Crystal record: Ba4SbP (Cmcm)

This crystal was derived from Ba2Sb (I4/mmm) by replacing 50% of the Sb by P in an ordered pattern.

Our DFT code relaxed the cell in r2SCAN, with our DFT code's soft PAW datasets, plane waves to 500 eV, Gaussian smearing of 0.1 eV. A copy was also relaxed with the hybrid HSE06 (our DFT code) and PBEsol (our DFT code).

Computing times, on virtual CPUs of a shared AMD EPYC server
Method | k-points | One run
r2SCAN (our DFT code) | 4×4×4 | 94 s on 1 CPU
r2SCAN (VASP) | 4×4×4 | not given
PBEsol (our DFT code) | 4×4×4 | 46 s on 1 CPU
TM (VASP) | 4×4×4 | not given
r2SCAN+SOC (our DFT code) | 4×4×4 | 95 s on 2 CPUs
HSE06 (our DFT code) | 4×4×4 | 86 s on 6 CPUs
One run is the wall time to compute the 12-atom cell from scratch, at fixed geometry with those k-points, plus any analysis of its bands, orbitals and charges, which differs between methods.

A machine-learned potential finds that this structure, once disturbed, distorts and gains at least 17 meV per atom. The formation energy's elemental references include orthorhombic P. HSE06 tends to make a metal's bands too wide and its moments too large, so a GGA is often nearer to measurement. The density of states is a broadened average over interpolated bands, and can be 20% or more from the value at the Fermi level itself.

The crystal is orthorhombic (Cmcm). Its primitive cell in extended XYZ format, in Å:
12
Lattice="7.1923 0 0 0 0 7.2506 3.5962 -9.1723 0" pbc="T T T"
Sb 3.596 -2.513 0
Sb 3.596 -6.659 3.625
P 7.192 -2.363 3.625
P 7.192 -6.81 0
Ba 5.394 0 1.813
Ba 1.798 0 5.438
Ba 5.394 0 5.438
Ba 1.798 0 1.813
Ba 3.596 -5.939 0
Ba 7.192 -5.699 3.625
Ba 3.596 -3.233 3.625
Ba 7.192 -3.473 0

At 0 K, r2SCAN finds it unstable, with imaginary vibration at the zone centre (down to 39i cm⁻¹).

Formation energy (eV/atom): r2SCAN gives −0.996, HSE06 gives −0.909, PBEsol gives −0.833
Volume per atom (Å³): r2SCAN gives 39.86, HSE06 gives 39.85, PBEsol gives 37.45
Bulk modulus (GPa): HSE06 gives 26, PBEsol gives 28
Density of states within 0.4 eV of E_F (states/eV per atom): r2SCAN gives 0.48, HSE06 gives 0.39, PBEsol gives 0.63

It has no band gap in r2SCAN, and the states at the Fermi level are mainly Ba d. It has none in HSE06 either. With 6×6×6 k-points in place of 4×4×4, r2SCAN gives a density of states within 0.4 eV of E_F of 0.56 states/eV per atom.